Relaxed structures: Mg5Pd4Sn

Films of Mg5Pd4Sn with (110) faces were cut to different thicknesses. Each has the bulk's composition, and bare surfaces. Indices refer to the conventional cell of the ordered crystal (P4/mmm). The in-plane lattice was held at the bulk's, and all atoms relaxed.

The (110) surface of Mg5Pd4Sn (P4/mmm), 4.4 Å film, relaxed in r2SCAN:
20
Lattice="17.6798 0 0 0 4.4224 0 0 0 15.2016" pbc="T T F"
Mg 0 2.211 6.311
Mg 3.174 2.211 6.337
Mg 14.505 2.211 6.337
Sn 8.84 0 6.517
Mg 6.439 2.211 6.484
Mg 11.241 2.211 6.484
Pd 1.562 0 6.707
Pd 4.739 0 6.717
Pd 12.94 0 6.717
Pd 16.118 0 6.707
Pd 1.562 2.211 8.495
Pd 4.739 2.211 8.485
Pd 12.94 2.211 8.485
Pd 16.118 2.211 8.495
Mg 6.439 0 8.717
Mg 11.241 0 8.717
Sn 8.84 2.211 8.684
Mg 0 0 8.89
Mg 3.174 0 8.865
Mg 14.505 0 8.865

The (110) surface of Mg5Pd4Sn (P4/mmm), 4.4 Å film, relaxed in PBEsol:
20
Lattice="17.6066 0 0 0 4.4042 0 0 0 15.2016" pbc="T T F"
Mg 0 2.202 6.286
Mg 3.155 2.202 6.312
Mg 14.452 2.202 6.312
Sn 8.803 0 6.52
Mg 6.404 2.202 6.465
Mg 11.203 2.202 6.465
Pd 1.55 0 6.726
Pd 4.705 0 6.735
Pd 12.901 0 6.735
Pd 16.056 0 6.726
Pd 1.55 2.202 8.475
Pd 4.705 2.202 8.467
Pd 12.901 2.202 8.467
Pd 16.056 2.202 8.475
Mg 6.404 0 8.737
Mg 11.203 0 8.737
Sn 8.803 2.202 8.682
Mg 0 0 8.915
Mg 3.155 0 8.89
Mg 14.452 0 8.89

The (110) surface of Mg5Pd4Sn (P4/mmm), 6.6 Å film, relaxed in r2SCAN:
30
Lattice="17.6798 0 0 0 4.4224 0 0 0 17.4032" pbc="T T F"
Sn 8.84 0 6.154
Mg 0 2.211 6.427
Mg 6.63 2.211 6.425
Mg 11.05 2.211 6.425
Mg 3.304 2.211 6.466
Mg 14.375 2.211 6.466
Pd 1.648 0 6.667
Pd 4.98 0 6.734
Pd 12.7 0 6.734
Pd 16.032 0 6.667
Mg 0 0 8.702
Mg 3.295 0 8.702
Mg 6.751 0 8.702
Mg 10.929 0 8.702
Mg 14.385 0 8.702
Pd 1.619 2.211 8.702
Pd 5.021 2.211 8.702
Sn 8.84 2.211 8.702
Pd 12.659 2.211 8.702
Pd 16.061 2.211 8.702
Pd 1.648 0 10.736
Pd 4.98 0 10.67
Pd 12.7 0 10.67
Pd 16.032 0 10.736
Mg 3.304 2.211 10.937
Mg 14.375 2.211 10.937
Mg 0 2.211 10.977
Mg 6.63 2.211 10.978
Mg 11.05 2.211 10.978
Sn 8.84 0 11.249

The (110) surface of Mg5Pd4Sn (P4/mmm), 6.6 Å film, relaxed in PBEsol:
30
Lattice="17.6066 0 0 0 4.4042 0 0 0 17.4032" pbc="T T F"
Sn 8.803 0 6.218
Mg 0 2.202 6.416
Mg 6.557 2.202 6.423
Mg 11.049 2.202 6.423
Mg 3.271 2.202 6.459
Mg 14.336 2.202 6.459
Pd 1.625 0 6.667
Pd 4.928 0 6.743
Pd 12.679 0 6.743
Pd 15.982 0 6.667
Mg 0 0 8.702
Mg 3.253 0 8.702
Mg 6.688 0 8.702
Mg 10.918 0 8.702
Mg 14.354 0 8.702
Pd 1.601 2.202 8.702
Pd 4.967 2.202 8.702
Sn 8.803 2.202 8.702
Pd 12.64 2.202 8.702
Pd 16.006 2.202 8.702
Pd 1.625 0 10.736
Pd 4.928 0 10.66
Pd 12.679 0 10.66
Pd 15.982 0 10.736
Mg 3.271 2.202 10.944
Mg 14.336 2.202 10.944
Mg 0 2.202 10.988
Mg 6.557 2.202 10.98
Mg 11.049 2.202 10.98
Sn 8.803 0 11.185

The (110) surface of Mg5Pd4Sn (P4/mmm), 8.8 Å film, relaxed in r2SCAN:
40
Lattice="17.6798 0 0 0 4.4224 0 0 0 19.6048" pbc="T T F"
Sn 8.84 0 6.358
Mg 0 2.211 6.372
Mg 3.228 2.211 6.433
Mg 14.452 2.211 6.433
Mg 6.452 2.211 6.461
Mg 11.228 2.211 6.461
Pd 1.604 0 6.663
Pd 4.834 0 6.73
Pd 12.846 0 6.73
Pd 16.076 0 6.663
Sn 8.84 2.211 8.516
Mg 0 0 8.742
Mg 6.554 0 8.719
Mg 11.125 0 8.719
Pd 1.581 2.211 8.657
Pd 4.882 2.211 8.704
Pd 12.798 2.211 8.704
Pd 16.099 2.211 8.657
Mg 3.214 0 8.76
Mg 14.466 0 8.76
Mg 3.214 2.211 10.845
Mg 14.466 2.211 10.845
Pd 1.581 0 10.948
Pd 4.882 0 10.901
Pd 12.798 0 10.901
Pd 16.099 0 10.948
Mg 0 2.211 10.863
Mg 6.554 2.211 10.885
Mg 11.125 2.211 10.885
Sn 8.84 0 11.089
Pd 1.604 2.211 12.942
Pd 4.834 2.211 12.875
Pd 12.846 2.211 12.875
Pd 16.076 2.211 12.942
Mg 6.452 0 13.144
Mg 11.228 0 13.144
Mg 0 0 13.233
Mg 3.228 0 13.172
Mg 14.452 0 13.172
Sn 8.84 2.211 13.247

The (110) surface of Mg5Pd4Sn (P4/mmm), 8.8 Å film, relaxed in PBEsol:
40
Lattice="17.6066 0 0 0 4.4042 0 0 0 19.6048" pbc="T T F"
Sn 8.803 0 6.39
Mg 0 2.202 6.36
Mg 3.21 2.202 6.422
Mg 14.397 2.202 6.422
Mg 6.413 2.202 6.453
Mg 11.194 2.202 6.453
Pd 1.595 0 6.68
Pd 4.8 0 6.746
Pd 12.807 0 6.746
Pd 16.011 0 6.68
Sn 8.803 2.202 8.547
Pd 1.57 2.202 8.647
Pd 16.036 2.202 8.647
Mg 6.52 0 8.724
Mg 11.086 0 8.724
Pd 4.855 2.202 8.701
Pd 12.752 2.202 8.701
Mg 0 0 8.755
Mg 3.193 0 8.774
Mg 14.413 0 8.774
Mg 0 2.202 10.85
Mg 3.193 2.202 10.831
Mg 14.413 2.202 10.831
Pd 4.855 0 10.904
Pd 12.752 0 10.904
Mg 6.52 2.202 10.881
Mg 11.086 2.202 10.881
Pd 1.57 0 10.957
Pd 16.036 0 10.957
Sn 8.803 0 11.058
Pd 1.595 2.202 12.925
Pd 4.8 2.202 12.859
Pd 12.807 2.202 12.859
Pd 16.011 2.202 12.925
Mg 0 0 13.244
Mg 3.21 0 13.183
Mg 6.413 0 13.152
Mg 11.194 0 13.152
Mg 14.397 0 13.183
Sn 8.803 2.202 13.215
